Tetragonal Sr6SnSiO2 from first principles

This crystal was modelled from Sr3SnO (Pm-3m) by making a 1 + 1 superlattice of Sn and Si (001) planes.

Method
Our DFT code relaxed the cell in r2SCAN, with our DFT code's soft PAW datasets, plane waves to 500 eV, Gaussian smearing of 0.02 eV. A copy was also relaxed with the hybrid HSE06 (our DFT code), PBEsol (our DFT code) and the machine-learned potential MACE-MPA-0.

Computing times, on virtual CPUs of a shared AMD EPYC server
Method | k-points | One run
r2SCAN (our DFT code) | 5×5×3 | 32 s on 1 CPU
r2SCAN (VASP) | 5×5×3 | not given
PBEsol (our DFT code) | 5×5×3 | 21 s on 1 CPU
r2SCAN+rVV10 (our DFT code) | 5×5×3 | 16 s on 1 CPU
HSE06 (our DFT code) | 3×3×2 | 42 s on 1 CPU
PBEsol0 (our DFT code) | 3×3×2 | 47 s on 1 CPU
MACE-MPA-0 | n/a | under 1 s on 1 CPU
One run is the wall time to compute the 10-atom cell from scratch, at fixed geometry with those k-points, plus any analysis of its bands, orbitals and charges, which differs between methods. Semilocal runs correct the energies, forces and stresses of HSE06 (our DFT code) and PBEsol0 (our DFT code) for a coarse k-mesh, and a single run's time leaves them out.

The HSE06 k-mesh is coarse, which can put its gap about 0.1 eV off. A review of the runs doubts the band gap from r2SCAN+rVV10 (our DFT code), as a threshold in the analysis may have set a very small gap to zero, or decided whether a gap counts as direct. A review of the runs doubts the band gap from PBEsol0 (our DFT code), as the k-mesh, or the interpolation on it, may be too coarse.

Structure
The crystal is tetragonal (P4/mmm). Its primitive cell in POSCAR format:
Sr6SnSiO2
1.0
5.0911 0 0
0 5.0911 0
0 0 10.1828
O Sr Si Sn
2 6 1 1
Direct
0.5 0.5 0.2469
0.5 0.5 0.7531
0 0.5 0.2446
0 0.5 0.7554
0.5 0 0.2446
0.5 0 0.7554
0.5 0.5 0
0.5 0.5 0.5
0 0 0
0 0 0.5

Properties
Property | r2SCAN | HSE06 | PBEsol | MACE-MPA-0
Band gap (eV) | 0.05 | 0.24 | 0.00 | n/a
Formation energy (eV/atom) | −1.587 | −1.453 | −1.474 | −1.460
Volume per atom (Å³) | 26.39 | 26.35 | 25.56 | 26.59
Bulk modulus (GPa) | n/a | n/a | 51 | 46
Shear modulus (GPa) | n/a | n/a | 40 | 36
Debye temperature from elasticity (K) | n/a | n/a | 328 | 314

The r2SCAN gap is so narrow that the bands may be crossed or inverted. The hybrid PBEsol0 in our DFT code disagrees on the band gap, giving 0.74 eV.

Stability
At 0 K, PBEsol finds no imaginary vibration at the zone centre, though MACE-MPA-0 finds it unstable, with imaginary vibration in a supercell of 40 atoms (down to 44i cm⁻¹).